Relaxed structures: Pb2ZrTiO6

In Pb2ZrTiO6, every Pb atom was replaced by Ca, Ge or Sr. Each began in the structure of Pb2ZrTiO6, and the atoms and the lattice relaxed within its symmetry.

Ca2ZrTiO6 (Amm2), held on the lattice of Pb2ZrTiO6, relaxed in PBE (VASP) (doubtful):
{"group": "Amm2", "cell": {"a": 4.021, "b": 8.019, "c": 8.93}, "sites": [["Ca", "4d", 0, 0.2309, 0.3409], ["O", "2a", 0, 0, 0.4987], ["O", "2a", 0, 0, 0.972], ["O", "2b", 0.5, 0, 0.247], ["O", "2b", 0.5, 0, 0.7415], ["O", "4e", 0.5, 0.2394, 0.488], ["Ti", "2b", 0.5, 0, 0.5445], ["Zr", "2b", 0.5, 0, 0.0288]]}
